NbTi2PtSi4 (Pm)

NbTi2PtSi4 was built from HfTi2PtSi4 (Pm; itself made from TiSi by substitution) by replacing Hf by Nb.

VASP relaxed the cell in PBEsol, with PBE PAW potentials (Si, Ti_sv, Nb_sv, Pt), a 450 eV cutoff, Gaussian smearing of 0.1 eV. A copy was also relaxed with the machine-learned potential PET-OMAD-S.

Computing times, on virtual CPUs of a shared server
Method | k-points | One run
PBEsol (VASP) | 8×10×6 | not given
r2SCAN (Quantum ESPRESSO) | 8×10×6 | 10 min on 16 CPUs
PET-OMAD-S | n/a | under 1 s on 1 CPU
One run is the wall time to compute the 8-atom cell from scratch, at fixed geometry with those k-points, plus any analysis of its bands, orbitals and charges, which differs between methods.

The density of states is a broadened average over interpolated bands, and can be 20% or more from the value at the Fermi level itself.

Formation energy (eV/atom): PBEsol gives −0.620, PET-OMAD-S gives −0.638
Volume per atom (Å³): PBEsol gives 14.74, PET-OMAD-S gives 14.64
Bulk modulus (GPa): PET-OMAD-S gives 160
Density of states at E_F (states/eV per atom): PBEsol gives 0.55

It has no band gap in PBEsol.

At 0 K, PET-OMAD-S finds no imaginary vibration in a supercell of 64 atoms.

The crystal is monoclinic, Pm (No. 6), with a = 5.048 Å, b = 3.762 Å, c = 6.269 Å, β = 98.0°. Its sites are Si 1b (0.804, 1/2, 0.443), 1a (0.103, 0, 0.535), 1a (0.405, 0, 0.067), 1b (0.670, 1/2, 0.996); Ti 1b (0.314, 1/2, 0.331), 1b (0.145, 1/2, 0.821); Nb 1a (0.610, 0, 0.697); Pt 1a (0.949, 0, 0.111).